Relaxed structures: Pb2CdS3

Superlattices of Pb2CdS3 and Pb2CdSe3 were built with (100) interfaces. Each has n planes of S and then n of Se, and n was varied. Indices refer to the conventional cell of the ordered crystal (Immm). Each stands free: its atoms and lattice relaxed, so the two kinds of layer share one in-plane lattice. The two pure crystals are given unstrained, in the same structure.

Pb2CdS3 (Immm), relaxed in HSE06:
{"group": "Immm", "cell": {"a": 4.055, "b": 5.895, "c": 12.294}, "sites": [["Cd", "2c", 0, 0, 0.5], ["Pb", "4i", 0, 0, 0.1658], ["S", "2b", 0, 0.5, 0.5], ["S", "4j", 0, 0.5, 0.1482]]}

Pb2CdS3 (Immm), relaxed in PBEsol:
{"group": "Immm", "cell": {"a": 4.019, "b": 5.827, "c": 12.14}, "sites": [["Cd", "2c", 0, 0, 0.5], ["Pb", "4i", 0, 0, 0.167], ["S", "2b", 0, 0.5, 0.5], ["S", "4j", 0, 0.5, 0.148]]}

Pb4Cd2Se3S3 (Pmmm), 1 + 1 superlattice, relaxed in PBEsol:
{"group": "Pmmm", "cell": {"a": 4.104, "b": 5.923, "c": 12.381}, "sites": [["Cd", "1c", 0, 0, 0.5], ["Cd", "1f", 0.5, 0.5, 0], ["Pb", "2q", 0, 0, 0.1664], ["Pb", "2t", 0.5, 0.5, 0.3322], ["S", "1b", 0.5, 0, 0], ["S", "2s", 0.5, 0, 0.3513], ["Se", "1g", 0, 0.5, 0.5], ["Se", "2r", 0, 0.5, 0.1492]]}

Pb4Cd2Se3S3 (Pmmm), 1 + 1 superlattice, relaxed in r2SCAN:
{"group": "Pmmm", "cell": {"a": 4.14, "b": 5.995, "c": 12.552}, "sites": [["Cd", "1c", 0, 0, 0.5], ["Cd", "1f", 0.5, 0.5, 0], ["Pb", "2q", 0, 0, 0.1656], ["Pb", "2t", 0.5, 0.5, 0.333], ["S", "1b", 0.5, 0, 0], ["S", "2s", 0.5, 0, 0.3514], ["Se", "1g", 0, 0.5, 0.5], ["Se", "2r", 0, 0.5, 0.1493]]}

Pb4Cd2Se3S3 (Pmmn), 2 + 2 superlattice, relaxed in PBEsol:
{"group": "Pmmn", "origin": 2, "cell": {"a": 5.952, "b": 12.338, "c": 8.193}, "sites": [["Cd", "2b", 0.25, 0.75, 0.3637], ["Cd", "2b", 0.25, 0.75, 0.8839], ["Pb", "4e", 0.25, 0.0807, 0.3666], ["Pb", "4e", 0.25, 0.0836, 0.8818], ["S", "2a", 0.25, 0.25, 0.1245], ["S", "4e", 0.25, 0.6023, 0.1225], ["Se", "2a", 0.25, 0.25, 0.624], ["Se", "4e", 0.25, 0.6004, 0.6258]]}

Pb4Cd2Se3S3 (Pmmn), 2 + 2 superlattice, relaxed in r2SCAN:
{"group": "Pmmn", "origin": 2, "cell": {"a": 6.021, "b": 12.518, "c": 8.265}, "sites": [["Cd", "2b", 0.25, 0.75, 0.3641], ["Cd", "2b", 0.25, 0.75, 0.884], ["Pb", "4e", 0.25, 0.0817, 0.3672], ["Pb", "4e", 0.25, 0.0845, 0.8819], ["S", "2a", 0.25, 0.25, 0.1242], ["S", "4e", 0.25, 0.6025, 0.1228], ["Se", "2a", 0.25, 0.25, 0.6247], ["Se", "4e", 0.25, 0.6001, 0.626]]}

Pb2CdSe3 (Immm), relaxed in HSE06:
{"group": "Immm", "cell": {"a": 4.217, "b": 6.105, "c": 12.712}, "sites": [["Cd", "2c", 0, 0, 0.5], ["Pb", "4i", 0, 0, 0.1666], ["Se", "2b", 0, 0.5, 0.5], ["Se", "4j", 0, 0.5, 0.1498]]}

Pb2CdSe3 (Immm), relaxed in PBEsol:
{"group": "Immm", "cell": {"a": 4.18, "b": 6.032, "c": 12.553}, "sites": [["Cd", "2c", 0, 0, 0.5], ["Pb", "4i", 0, 0, 0.1678], ["Se", "2b", 0, 0.5, 0.5], ["Se", "4j", 0, 0.5, 0.1496]]}
